Relaxed structures: SrH2GeO4

In SrH2GeO4, every Sr atom was replaced by Ca, Ba or Pb. Each began in the structure of SrH2GeO4, and the atoms and the lattice relaxed within its symmetry.

SrH2GeO4 (I-42d), unstable to distortion according to a learned potential, relaxed in r2SCAN (VASP):
{"group": "I-42d", "cell": {"a": 7.338, "c": 6.731}, "sites": [["Ge", "4a", 0, 0, 0], ["H", "8d", 0.1752, 0.75, 0.125], ["O", "16e", 0.0872, 0.1722, 0.8437], ["Sr", "4b", 0, 0, 0.5]]}

SrH2GeO4 (I-42d), unstable to distortion according to a learned potential, relaxed in PBEsol (VASP):
{"group": "I-42d", "cell": {"a": 7.328, "c": 6.699}, "sites": [["Ge", "4a", 0, 0, 0], ["H", "8d", 0.1757, 0.75, 0.125], ["O", "16e", 0.0866, 0.173, 0.842], ["Sr", "4b", 0, 0, 0.5]]}

CaH2GeO4 (I-42d), unstable to distortion according to a learned potential, relaxed in PBEsol (VASP):
{"group": "I-42d", "cell": {"a": 7.079, "c": 6.484}, "sites": [["Ca", "4b", 0, 0, 0.5], ["Ge", "4a", 0, 0, 0], ["H", "8d", 0.1881, 0.75, 0.125], ["O", "16e", 0.0817, 0.1824, 0.8369]]}

BaH2GeO4 (I-42d), unstable to distortion according to a learned potential, relaxed in PBEsol (VASP):
{"group": "I-42d", "cell": {"a": 7.566, "c": 6.997}, "sites": [["Ba", "4b", 0, 0, 0.5], ["Ge", "4a", 0, 0, 0], ["H", "8d", 0.1648, 0.75, 0.125], ["O", "16e", 0.0908, 0.1649, 0.8495]]}

PbH2GeO4 (I-42d), unstable to distortion according to a learned potential, relaxed in PBEsol (VASP):
{"group": "I-42d", "cell": {"a": 7.387, "c": 6.784}, "sites": [["Ge", "4a", 0, 0, 0], ["H", "8d", 0.1753, 0.75, 0.125], ["O", "16e", 0.0878, 0.1724, 0.8457], ["Pb", "4b", 0, 0, 0.5]]}

BaH2GeO4 (I-42d), held on the lattice of SrH2GeO4, relaxed in r2SCAN (VASP):
{"group": "I-42d", "cell": {"a": 7.338, "c": 6.731}, "sites": [["Ba", "4b", 0, 0, 0.5], ["Ge", "4a", 0, 0, 0], ["H", "8d", 0.1729, 0.75, 0.125], ["O", "16e", 0.0891, 0.1714, 0.8494]]}

BaH2GeO4 (I-42d), held on the lattice of SrH2GeO4, relaxed in PBEsol (VASP):
{"group": "I-42d", "cell": {"a": 7.328, "c": 6.699}, "sites": [["Ba", "4b", 0, 0, 0.5], ["Ge", "4a", 0, 0, 0], ["H", "8d", 0.1737, 0.75, 0.125], ["O", "16e", 0.0883, 0.1723, 0.8475]]}
